Relaxed structures: HfTiN2

In HfTiN2, every Hf atom was replaced by Zr, Nb or Mo. Each began in the structure of HfTiN2, and the atoms and the lattice relaxed within its symmetry.

HfTiN2 (R3m), relaxed in PBE (VASP):
{"group": "R3m", "cell": {"a": 3.369, "c": 16.452}, "sites": [["Hf", "3a", 0, 0, 0.4981], ["N", "3a", 0, 0, 0.3697], ["N", "3a", 0, 0, 0.88], ["Ti", "3a", 0, 0, 0.0021]]}

HfTiN2 (R3m), relaxed in LDA (SIESTA):
{"group": "R3m", "cell": {"a": 3.311, "c": 16.181}, "sites": [["Hf", "3a", 0, 0, 0.5018], ["N", "3a", 0, 0, 0.1195], ["N", "3a", 0, 0, 0.6307], ["Ti", "3a", 0, 0, 0.998]]}

ZrTiN2 (R3m), relaxed in PBEsol (our DFT code):
{"group": "R3m", "cell": {"a": 3.354, "c": 16.418}, "sites": [["N", "3a", 0, 0, 0.3677], ["N", "3a", 0, 0, 0.8825], ["Ti", "3a", 0, 0, 0.0017], ["Zr", "3a", 0, 0, 0.498]]}

ZrTiN2 (R3m), relaxed in PBE (VASP):
{"group": "R3m", "cell": {"a": 3.389, "c": 16.573}, "sites": [["N", "3a", 0, 0, 0.3681], ["N", "3a", 0, 0, 0.882], ["Ti", "3a", 0, 0, 0.0018], ["Zr", "3a", 0, 0, 0.4981]]}

ZrTiN2 (R3m), relaxed in r2SCAN (our DFT code):
{"group": "R3m", "cell": {"a": 3.376, "c": 16.527}, "sites": [["N", "3a", 0, 0, 0.1172], ["N", "3a", 0, 0, 0.6325], ["Ti", "3a", 0, 0, 0.998], ["Zr", "3a", 0, 0, 0.5023]]}

ZrTiN2 (R3m), relaxed in LDA (SIESTA):
{"group": "R3m", "cell": {"a": 3.334, "c": 16.338}, "sites": [["N", "3a", 0, 0, 0.3675], ["N", "3a", 0, 0, 0.8827], ["Ti", "3a", 0, 0, 0.0018], ["Zr", "3a", 0, 0, 0.498]]}

NbTiN2 (R3m), relaxed in PBE (VASP):
{"group": "R3m", "cell": {"a": 3.29, "c": 16.532}, "sites": [["N", "3a", 0, 0, 0.3708], ["N", "3a", 0, 0, 0.8817], ["Nb", "3a", 0, 0, 0.496], ["Ti", "3a", 0, 0, 0.0015]]}

NbTiN2 (R3m), relaxed in r2SCAN (our DFT code):
{"group": "R3m", "cell": {"a": 3.269, "c": 16.406}, "sites": [["N", "3a", 0, 0, 0.3713], ["N", "3a", 0, 0, 0.8814], ["Nb", "3a", 0, 0, 0.4958], ["Ti", "3a", 0, 0, 0.0015]]}

NbTiN2 (R3m), relaxed in LDA (SIESTA):
{"group": "R3m", "cell": {"a": 3.235, "c": 16.224}, "sites": [["N", "3a", 0, 0, 0.3711], ["N", "3a", 0, 0, 0.8811], ["Nb", "3a", 0, 0, 0.4964], ["Ti", "3a", 0, 0, 0.0014]]}

MoTiN2 (R3m), unstable to distortion according to a learned potential, relaxed in PBE (VASP):
{"group": "R3m", "cell": {"a": 3.203, "c": 16.538}, "sites": [["Mo", "3a", 0, 0, 0.5042], ["N", "3a", 0, 0, 0.1192], ["N", "3a", 0, 0, 0.6265], ["Ti", "3a", 0, 0, 0.0001]]}

MoTiN2 (R3m), unstable to distortion according to a learned potential, relaxed in r2SCAN (our DFT code):
{"group": "R3m", "cell": {"a": 3.134, "c": 16.941}, "sites": [["Mo", "3a", 0, 0, 0.4933], ["N", "3a", 0, 0, 0.3731], ["N", "3a", 0, 0, 0.885], ["Ti", "3a", 0, 0, 0.9986]]}

MoTiN2 (R3m), unstable to distortion according to a learned potential, relaxed in LDA (SIESTA):
{"group": "R3m", "cell": {"a": 3.055, "c": 17.162}, "sites": [["Mo", "3a", 0, 0, 0.4922], ["N", "3a", 0, 0, 0.375], ["N", "3a", 0, 0, 0.886], ["Ti", "3a", 0, 0, 0.9967]]}

MoTiN2 (R3m), held on the lattice of HfTiN2, relaxed in PBEsol (our DFT code):
{"group": "R3m", "cell": {"a": 3.336, "c": 16.301}, "sites": [["Mo", "3a", 0, 0, 0.4993], ["N", "3a", 0, 0, 0.3731], ["N", "3a", 0, 0, 0.8758], ["Ti", "3a", 0, 0, 0.0018]]}

MoTiN2 (R3m), held on the lattice of HfTiN2, relaxed in PBE (VASP):
{"group": "R3m", "cell": {"a": 3.369, "c": 16.453}, "sites": [["Mo", "3a", 0, 0, 0.4993], ["N", "3a", 0, 0, 0.3735], ["N", "3a", 0, 0, 0.8754], ["Ti", "3a", 0, 0, 0.0018]]}

MoTiN2 (R3m), held on the lattice of HfTiN2, relaxed in r2SCAN (our DFT code):
{"group": "R3m", "cell": {"a": 3.354, "c": 16.397}, "sites": [["Mo", "3a", 0, 0, 0.4991], ["N", "3a", 0, 0, 0.3726], ["N", "3a", 0, 0, 0.8765], ["Ti", "3a", 0, 0, 0.0018]]}

MoTiN2 (R3m), held on the lattice of HfTiN2, relaxed in LDA (SIESTA):
{"group": "R3m", "cell": {"a": 3.311, "c": 16.18}, "sites": [["Mo", "3a", 0, 0, 0.5007], ["N", "3a", 0, 0, 0.1237], ["N", "3a", 0, 0, 0.6273], ["Ti", "3a", 0, 0, 0.9982]]}
